Relaxed structures: Be3MgO4

In Be3MgO4, every Mg atom was replaced by Ca, Co, Cd or Hg. Each began in the structure of Be3MgO4, and the atoms and the lattice relaxed within its symmetry.

Be3MgO4 (I-42m), relaxed in PBEsol+U (VASP):
{"group": "I-42m", "cell": {"a": 4.042, "c": 7.802}, "sites": [["Be", "2a", 0, 0, 0], ["Be", "4d", 0, 0.5, 0.25], ["Mg", "2b", 0, 0, 0.5], ["O", "8i", 0.2222, 0.2222, 0.1363]]}

Be3CaO4 (I-42m), relaxed in PBE (our DFT code):
{"group": "I-42m", "cell": {"a": 4.408, "c": 7.355}, "sites": [["Be", "2a", 0, 0, 0], ["Be", "4d", 0, 0.5, 0.25], ["Ca", "2b", 0, 0, 0.5], ["O", "8i", 0.2018, 0.2018, 0.1488]]}

Be3CaO4 (I-42m), relaxed in PBEsol+U (VASP):
{"group": "I-42m", "cell": {"a": 4.421, "c": 7.076}, "sites": [["Be", "2a", 0, 0, 0], ["Be", "4d", 0, 0.5, 0.25], ["Ca", "2b", 0, 0, 0.5], ["O", "8i", 0.2014, 0.2014, 0.1508]]}

Be3CaO4 (I-42m), relaxed in r2SCAN+rVV10 (our DFT code):
{"group": "I-42m", "cell": {"a": 4.425, "c": 7.029}, "sites": [["Be", "2a", 0, 0, 0], ["Be", "4d", 0, 0.5, 0.25], ["Ca", "2b", 0, 0, 0.5], ["O", "8i", 0.2006, 0.2006, 0.1512]]}

Be3CoO4 (I-42m), spin-polarized, relaxed in PBE (our DFT code):
{"group": "I-42m", "cell": {"a": 4.051, "c": 7.913}, "sites": [["Be", "2a", 0, 0, 0], ["Be", "4d", 0, 0.5, 0.25], ["Co", "2b", 0, 0, 0.5], ["O", "8i", 0.2206, 0.2206, 0.1371]]}

Be3CoO4 (I-42m), spin-polarized, relaxed in PBEsol+U (VASP):
{"group": "I-42m", "cell": {"a": 4.03, "c": 7.832}, "sites": [["Be", "2a", 0, 0, 0], ["Be", "4d", 0, 0.5, 0.25], ["Co", "2b", 0, 0, 0.5], ["O", "8i", 0.2209, 0.2209, 0.137]]}

Be3CoO4 (I-42m), spin-polarized, relaxed in r2SCAN+rVV10 (our DFT code):
{"group": "I-42m", "cell": {"a": 4.021, "c": 7.816}, "sites": [["Be", "2a", 0, 0, 0], ["Be", "4d", 0, 0.5, 0.25], ["Co", "2b", 0, 0, 0.5], ["O", "8i", 0.2203, 0.2203, 0.1372]]}

Be3CdO4 (I-42m), relaxed in r2SCAN (our DFT code):
{"group": "I-42m", "cell": {"a": 4.227, "c": 7.814}, "sites": [["Be", "2a", 0, 0, 0], ["Be", "4d", 0, 0.5, 0.25], ["Cd", "2b", 0, 0, 0.5], ["O", "8i", 0.2044, 0.2044, 0.1451]]}

Be3CdO4 (I-42m), relaxed in PBEsol+U (VASP):
{"group": "I-42m", "cell": {"a": 4.225, "c": 7.844}, "sites": [["Be", "2a", 0, 0, 0], ["Be", "4d", 0, 0.5, 0.25], ["Cd", "2b", 0, 0, 0.5], ["O", "8i", 0.204, 0.204, 0.1454]]}

Be3HgO4 (I-42m), relaxed in r2SCAN (our DFT code):
{"group": "I-42m", "cell": {"a": 4.255, "c": 7.935}, "sites": [["Be", "2a", 0, 0, 0], ["Be", "4d", 0, 0.5, 0.25], ["Hg", "2b", 0, 0, 0.5], ["O", "8i", 0.1998, 0.1998, 0.1472]]}

Be3HgO4 (I-42m), relaxed in PBEsol+U (VASP):
{"group": "I-42m", "cell": {"a": 4.253, "c": 7.954}, "sites": [["Be", "2a", 0, 0, 0], ["Be", "4d", 0, 0.5, 0.25], ["Hg", "2b", 0, 0, 0.5], ["O", "8i", 0.1993, 0.1993, 0.1476]]}

Be3CdO4 (I-42m), held on the lattice of Be3MgO4, relaxed in r2SCAN (our DFT code):
{"group": "I-42m", "cell": {"a": 4.032, "c": 7.801}, "sites": [["Be", "2a", 0, 0, 0], ["Be", "4d", 0, 0.5, 0.25], ["Cd", "2b", 0, 0, 0.5], ["O", "8i", 0.2034, 0.2034, 0.1459]]}

Be3CdO4 (I-42m), held on the lattice of Be3MgO4, relaxed in PBE (our DFT code):
{"group": "I-42m", "cell": {"a": 4.066, "c": 7.869}, "sites": [["Be", "2a", 0, 0, 0], ["Be", "4d", 0, 0.5, 0.25], ["Cd", "2b", 0, 0, 0.5], ["O", "8i", 0.2033, 0.2033, 0.1459]]}

Be3CdO4 (I-42m), held on the lattice of Be3MgO4, relaxed in PBEsol+U (VASP):
{"group": "I-42m", "cell": {"a": 4.042, "c": 7.803}, "sites": [["Be", "2a", 0, 0, 0], ["Be", "4d", 0, 0.5, 0.25], ["Cd", "2b", 0, 0, 0.5], ["O", "8i", 0.2028, 0.2028, 0.1463]]}

Be3CdO4 (I-42m), held on the lattice of Be3MgO4, relaxed in r2SCAN+rVV10 (our DFT code):
{"group": "I-42m", "cell": {"a": 4.027, "c": 7.785}, "sites": [["Be", "2a", 0, 0, 0], ["Be", "4d", 0, 0.5, 0.25], ["Cd", "2b", 0, 0, 0.5], ["O", "8i", 0.2032, 0.2032, 0.146]]}
